Relaxed structures: NaTaO3

Films of NaTaO3 with (100) faces were cut to different thicknesses. Each has the bulk's composition, and bare surfaces. Indices refer to the conventional cell of the ordered crystal (Cmcm). The in-plane lattice was held at the bulk's, and all atoms relaxed.

The (100) surface of NaTaO3 (Cmcm), 3.6 Å film, relaxed in PBE (VASP):
10
Lattice="5.7343 0 0 0 8.3424 0 0 0 15.5272" pbc="T T F"
O 0 4.171 6.531
O 2.867 4.171 6.531
Na 0 0 7.764
Na 2.867 0 7.764
O 4.301 1.677 7.764
Ta 4.301 3.555 7.764
Ta 1.434 4.788 7.764
O 1.434 6.665 7.764
O 0 4.171 8.997
O 2.867 4.171 8.997

The (100) surface of NaTaO3 (Cmcm), 7.2 Å film, relaxed in PBE (VASP):
20
Lattice="5.7343 0 0 0 8.3424 0 0 0 19.1181" pbc="T T F"
O 0 4.171 6.32
O 2.867 4.171 6.32
O 4.301 1.72 7.541
Ta 4.301 3.553 7.506
Ta 1.434 4.789 7.506
O 1.434 6.622 7.541
Na 0 0 8.07
Na 2.867 0 8.07
O 0 4.171 8.812
O 2.867 4.171 8.812
O 0 0 10.306
O 2.867 0 10.306
Na 0 4.171 11.048
Na 2.867 4.171 11.048
Ta 1.434 0.618 11.612
O 1.434 2.451 11.578
O 4.301 5.892 11.578
Ta 4.301 7.724 11.612
O 0 0 12.798
O 2.867 0 12.798

The (100) surface of NaTaO3 (Cmcm), 10.8 Å film, relaxed in PBE (VASP):
30
Lattice="5.7343 0 0 0 8.3424 0 0 0 22.709" pbc="T T F"
O 0 4.171 6.466
O 2.867 4.171 6.466
O 4.301 1.728 7.598
O 1.434 6.614 7.598
Ta 4.301 3.564 7.663
Ta 1.434 4.779 7.663
Na 0 0 7.859
Na 2.867 0 7.859
O 0 4.171 8.965
O 2.867 4.171 8.965
O 0 0 10.095
O 2.867 0 10.095
Ta 1.434 0.589 11.355
O 1.434 2.38 11.355
Na 0 4.171 11.355
Na 2.867 4.171 11.355
O 4.301 5.962 11.355
Ta 4.301 7.754 11.355
O 0 0 12.614
O 2.867 0 12.614
O 0 4.171 13.744
O 2.867 4.171 13.744
Na 0 0 14.85
Na 2.867 0 14.85
Ta 4.301 3.564 15.046
Ta 1.434 4.779 15.046
O 4.301 1.728 15.111
O 1.434 6.614 15.111
O 0 4.171 16.243
O 2.867 4.171 16.243

The (100) surface of NaTaO3 (Cmcm), 14.4 Å film, relaxed in PBE (VASP):
40
Lattice="5.7343 0 0 0 8.3424 0 0 0 26.3" pbc="T T F"
O 0 4.171 6.396
O 2.867 4.171 6.396
O 4.301 1.724 7.569
Ta 4.301 3.559 7.589
Ta 1.434 4.783 7.589
O 1.434 6.619 7.569
Na 0 0 7.945
Na 2.867 0 7.945
O 0 4.171 8.892
O 2.867 4.171 8.892
O 0 0 10.186
O 2.867 0 10.186
Na 0 4.171 11.207
Na 2.867 4.171 11.207
O 1.434 2.383 11.403
O 4.301 5.96 11.403
Ta 1.434 0.587 11.458
Ta 4.301 7.756 11.458
O 0 0 12.712
O 2.867 0 12.712
O 0 4.171 13.588
O 2.867 4.171 13.588
Ta 4.301 3.584 14.842
Ta 1.434 4.758 14.842
O 4.301 1.789 14.897
O 1.434 6.554 14.897
Na 0 0 15.092
Na 2.867 0 15.092
O 0 4.171 16.114
O 2.867 4.171 16.114
O 0 0 17.408
O 2.867 0 17.408
Na 0 4.171 18.355
Na 2.867 4.171 18.355
Ta 1.434 0.612 18.711
O 1.434 2.447 18.731
O 4.301 5.895 18.731
Ta 4.301 7.731 18.711
O 0 0 19.904
O 2.867 0 19.904
